Relaxed structures: SnGe4Te5

In SnGe4Te5, every Te atom was replaced by S or Se. Each began in the structure of SnGe4Te5, and the atoms and the lattice relaxed within its symmetry.

SnGe4Te5 (Cm), relaxed in PBEsol (GPAW):
{"group": "Cm", "cell": {"a": 7.302, "b": 21.112, "c": 4.255, "beta": 124.39}, "sites": [["Ge", "4b", 0.1942, 0.3991, 0.9946], ["Ge", "4b", 0.1949, 0.2029, 0.9992], ["Sn", "2a", 0.2054, 0, 0.0174], ["Te", "2a", 0.216, 0.5, 0.5604], ["Te", "4b", 0.2262, 0.1068, 0.5607], ["Te", "4b", 0.2264, 0.3014, 0.5641]]}
